Relaxed structures: Pt3Si

In Pt3Si, every Pt atom was replaced by Cu, Pd or Ag. Each began in the structure of Pt3Si, and the atoms and the lattice relaxed within its symmetry.

Pt3Si (C2/m), relaxed in BEEF-vdW (VASP):
{"group": "C2/m", "cell": {"a": 7.771, "b": 7.955, "c": 5.459, "beta": 133.09}, "sites": [["Pt", "4g", 0, 0.1837, 0], ["Pt", "4h", 0, 0.2762, 0.5], ["Pt", "4i", 0.2177, 0.5, 0.3605], ["Si", "4i", 0.214, 0.5, 0.9242]]}

Cu3Si (P4/mmm), relaxed in PBEsol (our DFT code):
{"group": "P4/mmm", "cell": {"a": 3.58, "c": 3.601}, "sites": [["Cu", "1d", 0.5, 0.5, 0.5], ["Cu", "2f", 0, 0.5, 0], ["Si", "1b", 0, 0, 0.5]]}

Cu3Si (started in P4/mmm), relaxed in r2SCAN (our DFT code):
{"group": "P2/m", "cell": {"a": 3.591, "b": 3.586, "c": 3.611, "beta": 90.11}, "sites": [["Cu", "1b", 0, 0.5, 0], ["Cu", "1d", 0.5, 0, 0], ["Cu", "1h", 0.5, 0.5, 0.5], ["Si", "1c", 0, 0, 0.5]]}

Cu3Si (started in P4/mmm), relaxed in HSE06 (our DFT code):
{"group": "P2/m", "cell": {"a": 3.631, "b": 3.634, "c": 3.633, "beta": 90.04}, "sites": [["Cu", "1b", 0, 0.5, 0], ["Cu", "1c", 0, 0, 0.5], ["Cu", "1h", 0.5, 0.5, 0.5], ["Si", "1d", 0.5, 0, 0]]}

Pd3Si (C2/m), relaxed in BEEF-vdW (VASP):
{"group": "C2/m", "cell": {"a": 7.801, "b": 7.841, "c": 5.484, "beta": 134.12}, "sites": [["Pd", "4g", 0, 0.1851, 0], ["Pd", "4h", 0, 0.2773, 0.5], ["Pd", "4i", 0.215, 0.5, 0.3673], ["Si", "4i", 0.2233, 0.5, 0.9452]]}

Pd3Si (C2/m), relaxed in r2SCAN (our DFT code):
{"group": "C2/m", "cell": {"a": 7.682, "b": 7.743, "c": 5.399, "beta": 133.95}, "sites": [["Pd", "4g", 0, 0.1842, 0], ["Pd", "4h", 0, 0.2759, 0.5], ["Pd", "4i", 0.2134, 0.5, 0.3652], ["Si", "4i", 0.2211, 0.5, 0.941]]}

Pd3Si (C2/m), relaxed in HSE06 (our DFT code):
{"group": "C2/m", "cell": {"a": 7.642, "b": 7.744, "c": 5.389, "beta": 133.78}, "sites": [["Pd", "4g", 0, 0.1841, 0], ["Pd", "4h", 0, 0.2799, 0.5], ["Pd", "4i", 0.2167, 0.5, 0.3645], ["Si", "4i", 0.2213, 0.5, 0.9408]]}

Ag3Si (C2/m), relaxed in r2SCAN (our DFT code):
{"group": "C2/m", "cell": {"a": 7.378, "b": 8.485, "c": 5.638, "beta": 130.54}, "sites": [["Ag", "4g", 0, 0.2073, 0], ["Ag", "4h", 0, 0.2496, 0.5], ["Ag", "4i", 0.1962, 0.5, 0.9988], ["Si", "4i", 0.2357, 0, 0.4711]]}

Ag3Si (started in C2/m), relaxed in HSE06 (our DFT code):
{"group": "Fmmm", "cell": {"a": 7.334, "b": 8.573, "c": 8.622}, "sites": [["Ag", "8f", 0.25, 0.25, 0.25], ["Ag", "8g", 0.1986, 0, 0.5], ["Ag", "8h", 0, 0.2096, 0], ["Si", "8i", 0, 0, 0.2341]]}

Cu3Si (P2/m), held on the lattice of Pt3Si, relaxed in PBEsol (our DFT code):
{"group": "P2/m", "cell": {"a": 3.852, "b": 3.888, "c": 3.903, "beta": 92.17}, "sites": [["Cu", "1b", 0, 0.5, 0], ["Cu", "1c", 0, 0, 0.5], ["Cu", "1h", 0.5, 0.5, 0.5], ["Si", "1d", 0.5, 0, 0]]}

Cu3Si (P2/m), held on the lattice of Pt3Si, relaxed in r2SCAN (our DFT code):
{"group": "P2/m", "cell": {"a": 3.838, "b": 3.931, "c": 3.951, "beta": 92.47}, "sites": [["Cu", "1b", 0, 0.5, 0], ["Cu", "1c", 0, 0, 0.5], ["Cu", "1h", 0.5, 0.5, 0.5], ["Si", "1d", 0.5, 0, 0]]}

Cu3Si (P2/m), held on the lattice of Pt3Si, relaxed in HSE06 (our DFT code):
{"group": "P2/m", "cell": {"a": 3.837, "b": 3.915, "c": 3.92, "beta": 92.23}, "sites": [["Cu", "1b", 0, 0.5, 0], ["Cu", "1c", 0, 0, 0.5], ["Cu", "1h", 0.5, 0.5, 0.5], ["Si", "1d", 0.5, 0, 0]]}
